Crystal record: FeCu2Ga (P4/mmm)

This crystal was derived from FeNi2Ga (P4/mmm) by replacing Ni by Cu.

How was it computed?
VASP relaxed the cell in PBEsol, with PBE PAW potentials (Fe, Cu, Ga_d), a 500 eV cutoff, Gaussian smearing of 0.1 eV. That geometry also served for the hybrid HSE06 (our DFT code).

Computing times, on virtual CPUs of a shared AMD EPYC server
Method | k-points | One run
PBEsol (VASP) | 10×10×10 | not given
MS-PBEl (VASP) | 10×10×10 | not given
r2SCAN (our DFT code) | 10×10×10 | 38 s on 1 CPU
HSE06 (our DFT code) | 8×8×8 | 24 s on 8 CPUs
PBEsol+DMFT (w2dynamics) | 16×16×16 | not given
One run is the wall time to compute the 4-atom cell from scratch, at fixed geometry with those k-points, plus any analysis of its bands, orbitals and charges, which differs between methods. DMFT's k-points and times are for primitive cells, which can have fewer atoms, and one run covers its bands and all the iterations of its loop.

In a related crystal, the magnetocrystalline anisotropy (positive for an easy axis) still moved with levels on about a quarter more k-points along each axis than its usual fine mesh. The anisotropy is the energy with the spins across an axis, as a mean over such directions, less that with them along it. Here that axis is the crystal's main axis of symmetry. It is the spin-orbit part alone, with no dipolar or shape energy, for a perfectly ordered crystal at 0 K, from the magnetic force theorem on a finer k-mesh than the one listed (in the first method, 18×18×17). In tests on 17 metals, PBEsol gave the measured sign for 16, but came within a factor of two for only 10. HSE06 tends to make a metal's bands too wide and its moments too large, so a GGA is often nearer to measurement. Bulk FeCu2Ga was computed with parallel spins. At its relaxed geometry under PBEsol, the lower of two antiparallel starts ends within 15 meV per magnetic atom, so the true order is left open.

Where are the atoms?
{"space_group": "P4/mmm (No. 123)", "abc_angstrom": [3.54, 3.54, 3.751], "angles": [90, 90, 90], "sites": [["Fe", "1a", 0, 0, 0], ["Cu", "2e", 0, 0.5, 0.5], ["Ga", "1c", 0.5, 0.5, 0]]}

What is known of its stability?
At 0 K, PBEsol finds no imaginary vibration at the zone centre.

What does the calculation predict?
Method | Formation energy (eV/atom) | Spin moment per atom (μB) | Volume per atom (Å³) | Magnetocrystalline anisotropy (positive for an easy axis), in meV/atom
PBEsol | −0.059 | 0.37 | 11.76 | −0.022
HSE06 | n/a | 0.70 | n/a | n/a

It has no band gap in PBEsol, and the states at the Fermi level are mainly Fe d. It has none in HSE06 either. Dynamical mean-field theory (PBEsol+DMFT in w2dynamics; U = 6.6 eV and J = 0.82 eV on Fe d) describes the paramagnet at 600 K. Such results depend on U and J. The paramagnet is a metal whose quasiparticles are damped, so its mass enhancement is rough. It has a mass enhancement of 4.2 and unscreened d moments of up to 1.5 μB.